Relaxed structures: GeSi3O8

One point defect at a time was put into GeSi3O8: O vacancy (site 3 of 3); Si vacancy (site 1 of 2); Ge-on-Si antisite (site 2 of 2). The perfect cell has 24 atoms. Its lattice was held, and the atoms relaxed.

GeSi3O8 (Cmmm), relaxed in PBE (GPAW):
{"group": "Cmmm", "cell": {"a": 6.067, "b": 6.113, "c": 5.518}, "sites": [["Ge", "2b", 0, 0.5, 0], ["O", "4i", 0, 0.185, 0], ["O", "4j", 0, 0.193, 0.5], ["O", "8o", 0.1976, 0.5, 0.2617], ["Si", "2c", 0, 0.5, 0.5], ["Si", "4k", 0, 0, 0.2541]]}

A neutral O vacancy (site 3 of 3) in GeSi3O8 (Cmmm), 24-atom cell, relaxed in PBE (GPAW):
{"group": "Imm2", "cell": {"a": 6.067, "b": 11.036, "c": 6.113}, "sites": [["Ge", "4d", 0, 0.2502, 0.4995], ["O", "2a", 0, 0, 0.2015], ["O", "2b", 0, 0.5, 0.1933], ["O", "2b", 0, 0.5, 0.808], ["O", "4d", 0, 0.2474, 0.1842], ["O", "4d", 0, 0.252, 0.8141], ["O", "8e", 0.1963, 0.1179, 0.5095], ["O", "8e", 0.198, 0.3821, 0.4962], ["Si", "2a", 0, 0, 0.4856], ["Si", "2b", 0, 0.5, 0.4978], ["Si", "4d", 0, 0.1171, 0.9918], ["Si", "4d", 0, 0.3765, 0.0024]]}

A neutral Si vacancy (site 1 of 2) in GeSi3O8 (Cmmm), 24-atom cell, spin-polarized, relaxed in PBE (GPAW):
23
Lattice="0 6.067 0 -6.1132 0 0 3.0566 -3.0335 5.5182" pbc="T T T"
O -4.253 3.034 0.153
O -1.86 3.034 0.153
Si 0 0 1.449
O -3.057 1.21 1.43
Si -3.057 3.034 1.374
O -3.057 4.857 1.43
O 0 1.818 1.468
O 0 4.249 1.468
O -1.277 0 2.622
O 1.277 0 2.622
Si -3.057 0 2.756
O -4.231 3.034 2.774
O -1.882 3.034 2.774
Si 0 3.034 2.761
O 0 -1.869 4.048
O 0 1.869 4.048
O -3.057 -1.198 4.068
O -3.057 1.198 4.068
Si -3.057 3.034 4.128
Ge -3.057 0 5.507
O -1.93 3.034 5.513
Ge 0 3.034 5.494
O 1.93 3.034 5.513

A neutral Ge-on-Si antisite (site 2 of 2) in GeSi3O8 (Cmmm), 24-atom cell, relaxed in PBE (GPAW):
{"group": "Immm", "cell": {"a": 6.067, "b": 6.113, "c": 11.036}, "sites": [["Ge", "2d", 0, 0.5, 0], ["Ge", "4j", 0, 0.5, 0.2524], ["O", "4g", 0, 0.1874, 0], ["O", "4h", 0, 0.1921, 0.5], ["O", "8l", 0, 0.1858, 0.2488], ["O", "8m", 0.1975, 0.5, 0.3817], ["O", "8m", 0.2042, 0.5, 0.1259], ["Si", "2b", 0, 0.5, 0.5], ["Si", "4i", 0, 0, 0.1237], ["Si", "4i", 0, 0, 0.3757]]}
